Relaxed structures: Nb3Ge5As

In Nb3Ge5As, every Ge atom was replaced by Al or Si. Each began in the structure of Nb3Ge5As, and the atoms and the lattice relaxed within its symmetry.

Nb3Ge5As (C2), relaxed in MS1 (VASP):
{"group": "C2", "cell": {"a": 4.946, "b": 8.568, "c": 6.771, "beta": 90.57}, "sites": [["As", "2a", 0, 0.1617, 0], ["Ge", "2a", 0, 0.8347, 0], ["Ge", "4c", 0.2492, 0.9172, 0.3358], ["Ge", "4c", 0.2499, 0.5833, 0.3373], ["Nb", "2a", 0, 0.5014, 0], ["Nb", "4c", 0.249, 0.2506, 0.3285]]}

Nb3Ge5As (C2), relaxed in rev-vdW-DF2 (CP2K):
{"group": "C2", "cell": {"a": 5.052, "b": 8.756, "c": 6.841, "beta": 90.51}, "sites": [["As", "2a", 0, 0.1625, 0], ["Ge", "2a", 0, 0.8354, 0], ["Ge", "4c", 0.2466, 0.5834, 0.3375], ["Ge", "4c", 0.2476, 0.9164, 0.3339], ["Nb", "2a", 0, 0.5012, 0], ["Nb", "4c", 0.2481, 0.2506, 0.3289]]}

Nb3Al5As (C2), relaxed in PBEsol (our DFT code):
{"group": "C2", "cell": {"a": 4.977, "b": 8.634, "c": 6.833, "beta": 96.47}, "sites": [["Al", "2a", 0, 0.1552, 0], ["Al", "4c", 0.1975, 0.4205, 0.6663], ["Al", "4c", 0.1987, 0.0879, 0.6574], ["As", "2a", 0, 0.8276, 0], ["Nb", "2a", 0, 0.4971, 0], ["Nb", "4c", 0.1988, 0.7516, 0.6686]]}

Nb3Al5As (C2), relaxed in LDA (VASP):
{"group": "C2", "cell": {"a": 4.952, "b": 8.598, "c": 6.802, "beta": 96.39}, "sites": [["Al", "2a", 0, 0.1558, 0], ["Al", "4c", 0.1974, 0.4204, 0.6664], ["Al", "4c", 0.1987, 0.0876, 0.6574], ["As", "2a", 0, 0.8282, 0], ["Nb", "2a", 0, 0.4975, 0], ["Nb", "4c", 0.1995, 0.7513, 0.6683]]}

Nb3Al5As (C2), relaxed in r2SCAN+SOC (our DFT code):
{"group": "C2", "cell": {"a": 5.0, "b": 8.684, "c": 6.85, "beta": 96.61}, "sites": [["Al", "2a", 0, 0.153, 0], ["Al", "4c", 0.1978, 0.088, 0.6565], ["Al", "4c", 0.1978, 0.4213, 0.6663], ["As", "2a", 0, 0.8281, 0], ["Nb", "2a", 0, 0.4967, 0], ["Nb", "4c", 0.1995, 0.7517, 0.6684]]}

Nb3Al5As (C2), relaxed in HSE06 (our DFT code):
{"group": "C2", "cell": {"a": 4.991, "b": 8.677, "c": 6.823, "beta": 96.51}, "sites": [["Al", "2a", 0, 0.1545, 0], ["Al", "4c", 0.1983, 0.4205, 0.667], ["Al", "4c", 0.1984, 0.0881, 0.6568], ["As", "2a", 0, 0.8284, 0], ["Nb", "2a", 0, 0.4975, 0], ["Nb", "4c", 0.1984, 0.7511, 0.6674]]}

Nb3Si5As (C2), relaxed in PBEsol (our DFT code):
{"group": "C2", "cell": {"a": 4.8, "b": 8.312, "c": 6.596, "beta": 90.23}, "sites": [["As", "2a", 0, 0.1606, 0], ["Nb", "2a", 0, 0.5018, 0], ["Nb", "4c", 0.2493, 0.7509, 0.6683], ["Si", "2a", 0, 0.841, 0], ["Si", "4c", 0.2404, 0.9191, 0.3336], ["Si", "4c", 0.249, 0.0783, 0.6584]]}

Nb3Si5As (C2), relaxed in LDA (VASP):
{"group": "C2", "cell": {"a": 4.793, "b": 8.299, "c": 6.581, "beta": 90.23}, "sites": [["As", "2a", 0, 0.1605, 0], ["Nb", "2a", 0, 0.5018, 0], ["Nb", "4c", 0.2492, 0.7509, 0.6682], ["Si", "2a", 0, 0.841, 0], ["Si", "4c", 0.2403, 0.9191, 0.3336], ["Si", "4c", 0.2489, 0.0782, 0.6583]]}

Nb3Si5As (C2), relaxed in r2SCAN+SOC (our DFT code):
{"group": "C2", "cell": {"a": 4.829, "b": 8.366, "c": 6.605, "beta": 90.19}, "sites": [["As", "2a", 0, 0.1598, 0], ["Nb", "2a", 0, 0.5021, 0], ["Nb", "4c", 0.2489, 0.7509, 0.6682], ["Si", "2a", 0, 0.8423, 0], ["Si", "4c", 0.2392, 0.9196, 0.3338], ["Si", "4c", 0.2483, 0.0775, 0.6579]]}

Nb3Si5As (C2), relaxed in MS1 (VASP):
{"group": "C2", "cell": {"a": 4.818, "b": 8.349, "c": 6.601, "beta": 90.33}, "sites": [["As", "2a", 0, 0.1609, 0], ["Nb", "2a", 0, 0.5023, 0], ["Nb", "4c", 0.2494, 0.751, 0.6682], ["Si", "2a", 0, 0.8411, 0], ["Si", "4c", 0.2393, 0.9193, 0.3329], ["Si", "4c", 0.2491, 0.0775, 0.6571]]}

Nb3Si5As (C2), relaxed in HISS (our DFT code):
{"group": "C2", "cell": {"a": 4.796, "b": 8.303, "c": 6.548, "beta": 90.17}, "sites": [["As", "2a", 0, 0.1596, 0], ["Nb", "2a", 0, 0.5021, 0], ["Nb", "4c", 0.249, 0.7508, 0.6687], ["Si", "2a", 0, 0.8423, 0], ["Si", "4c", 0.2394, 0.9194, 0.3336], ["Si", "4c", 0.248, 0.0779, 0.6585]]}

Nb3Si5As (C2), relaxed in HSE06 (our DFT code):
{"group": "C2", "cell": {"a": 4.813, "b": 8.334, "c": 6.576, "beta": 90.18}, "sites": [["As", "2a", 0, 0.16, 0], ["Nb", "2a", 0, 0.502, 0], ["Nb", "4c", 0.249, 0.7508, 0.6684], ["Si", "2a", 0, 0.8417, 0], ["Si", "4c", 0.2398, 0.9193, 0.3335], ["Si", "4c", 0.2484, 0.078, 0.6584]]}

Nb3Si5As (C2), relaxed in rev-vdW-DF2 (CP2K):
{"group": "C2", "cell": {"a": 4.862, "b": 8.421, "c": 6.651, "beta": 90.21}, "sites": [["As", "2a", 0, 0.1611, 0], ["Nb", "2a", 0, 0.5019, 0], ["Nb", "4c", 0.2489, 0.7512, 0.6674], ["Si", "2a", 0, 0.8403, 0], ["Si", "4c", 0.2405, 0.9192, 0.3335], ["Si", "4c", 0.2499, 0.0779, 0.6578]]}

Nb3Si5As (C2), held on the lattice of Nb3Ge5As, relaxed in r2SCAN (our DFT code):
{"group": "C2", "cell": {"a": 4.995, "b": 8.655, "c": 6.76, "beta": 90.49}, "sites": [["As", "2a", 0, 0.16, 0], ["Nb", "2a", 0, 0.5023, 0], ["Nb", "4c", 0.2482, 0.7513, 0.6675], ["Si", "2a", 0, 0.8416, 0], ["Si", "4c", 0.24, 0.9198, 0.3336], ["Si", "4c", 0.2496, 0.577, 0.3432]]}

Nb3Si5As (C2), held on the lattice of Nb3Ge5As, relaxed in PBEsol (our DFT code):
{"group": "C2", "cell": {"a": 4.954, "b": 8.581, "c": 6.741, "beta": 90.51}, "sites": [["As", "2a", 0, 0.1606, 0], ["Nb", "2a", 0, 0.5021, 0], ["Nb", "4c", 0.2487, 0.7513, 0.6679], ["Si", "2a", 0, 0.8403, 0], ["Si", "4c", 0.2411, 0.9192, 0.3335], ["Si", "4c", 0.2494, 0.578, 0.3424]]}

Nb3Si5As (C2), held on the lattice of Nb3Ge5As, relaxed in LDA (VASP):
{"group": "C2", "cell": {"a": 4.944, "b": 8.566, "c": 6.727, "beta": 90.49}, "sites": [["As", "2a", 0, 0.1606, 0], ["Nb", "2a", 0, 0.5021, 0], ["Nb", "4c", 0.2486, 0.7513, 0.6678], ["Si", "2a", 0, 0.8403, 0], ["Si", "4c", 0.2411, 0.9192, 0.3334], ["Si", "4c", 0.2495, 0.578, 0.3425]]}

Nb3Si5As (C2), held on the lattice of Nb3Ge5As, relaxed in r2SCAN+SOC (our DFT code):
{"group": "C2", "cell": {"a": 4.995, "b": 8.657, "c": 6.758, "beta": 90.47}, "sites": [["As", "2a", 0, 0.1599, 0], ["Nb", "2a", 0, 0.5024, 0], ["Nb", "4c", 0.2481, 0.7513, 0.6675], ["Si", "2a", 0, 0.8417, 0], ["Si", "4c", 0.2399, 0.9199, 0.3336], ["Si", "4c", 0.2498, 0.5768, 0.3432]]}

Nb3Si5As (C2), held on the lattice of Nb3Ge5As, relaxed in HSE06 (our DFT code):
{"group": "C2", "cell": {"a": 4.969, "b": 8.611, "c": 6.733, "beta": 90.49}, "sites": [["As", "2a", 0, 0.1599, 0], ["Nb", "2a", 0, 0.5024, 0], ["Nb", "4c", 0.2484, 0.7512, 0.6681], ["Si", "2a", 0, 0.8411, 0], ["Si", "4c", 0.2405, 0.9193, 0.3333], ["Si", "4c", 0.2499, 0.5778, 0.3425]]}
